Trigonal Ge5SSe9 from first principles

Ge5SSe9 was derived from Sn5SSe9 (P3m1; itself made from SnSe2 by substitution) by replacing Sn by Ge.

Structure relaxed by PBE+D3(BJ) in the program VASP.

Computing times, on virtual CPUs of a shared server
Method | k-points | One run
PBE+D3(BJ) (VASP) | 10×10×1 | 3.7 min on 2 CPUs
One run is the wall time to compute the 15-atom cell from scratch, at fixed geometry with those k-points, plus any analysis of its bands, orbitals and charges, which differs between methods.

The density of states is a broadened average over interpolated bands, and can be 20% or more from the value at the Fermi level itself. The formation energy's elemental references include the S8 molecule.

Method | Formation energy (eV/atom) | Volume per atom (Å³) | Density of states within 0.4 eV of E_F (states/eV per atom)
PBE+D3(BJ) | −0.165 | 21.98 | 0.29

It has no band gap in PBE+D3(BJ), and the states at the Fermi level are mainly Se p.

Trigonal, P3m1 (No. 156), with a = 3.578 Å, c = 29.736 Å
S 1a (0, 0, 0.2498)
Se 1a (0, 0, 0.8517), 1b (1/3, 2/3, 0.9506), 1a (0, 0, 0.6498), 1b (1/3, 2/3, 0.7491), 1a (0, 0, 0.4483), 1b (1/3, 2/3, 0.5472), 1b (1/3, 2/3, 0.3458), 1a (0, 0, 0.0531), 1b (1/3, 2/3, 0.1531)
Ge 1c (2/3, 1/3, 0.0019), 1c (2/3, 1/3, 0.8004), 1c (2/3, 1/3, 0.5985), 1c (2/3, 1/3, 0.3969), 1c (2/3, 1/3, 0.2039)